Relaxed structures: Ga2TeSe

The amount of As in Ga2TeSe was varied, by putting it in place of one Se atom in cells of 32 and 16 atoms. In each cell the atoms and the lattice relaxed.

As substituting for Se in Ga2TeSe (P-6m2), 12.5% As, spin-polarized, relaxed in PBE+D3(BJ) (GPAW):
{"group": "P3m1", "cell": {"a": 7.91, "c": 15.816}, "sites": [["As", "1a", 0, 0, 0.8435], ["Ga", "1b", "1/3", "2/3", 0.0776], ["Ga", "1b", "1/3", "2/3", 0.9217], ["Ga", "1c", "2/3", "1/3", 0.4239], ["Ga", "1c", "2/3", "1/3", 0.5784], ["Ga", "3d", 0.1667, 0.3334, 0.4243], ["Ga", "3d", 0.1669, 0.3337, 0.5788], ["Ga", "3d", 0.3165, 0.1583, 0.9185], ["Ga", "3d", 0.3325, 0.1662, 0.0749], ["Se", "1a", 0, 0, 0.1466], ["Se", "3d", 0.5003, 0.0007, 0.1459], ["Se", "3d", 0.5008, 0.0016, 0.8567], ["Te", "1b", "1/3", "2/3", 0.3403], ["Te", "1b", "1/3", "2/3", 0.6627], ["Te", "3d", 0.3331, 0.1665, 0.3404], ["Te", "3d", 0.3332, 0.1666, 0.6622]]}

As substituting for Se in Ga2TeSe (P-6m2), 25% As, relaxed in PBE+D3(BJ) (GPAW):
16
Lattice="3.9491 0 0 -1.9746 3.42 0 0 0 31.7888" pbc="T T T"
Ga 0 2.28 1.278
Se 1.975 1.14 2.38
Te 0 2.28 5.561
Ga 0 0 6.897
Ga 0 0 9.342
Te 0 2.28 10.694
As 1.975 1.14 13.498
Ga 0 2.28 14.446
Ga 0 2.28 16.958
Se 1.975 1.14 18.083
Te 0 2.28 21.211
Ga 0 0 22.543
Ga 0 0 24.984
Te 0 2.28 26.321
Se 1.975 1.14 29.507
Ga 0 2.28 30.608
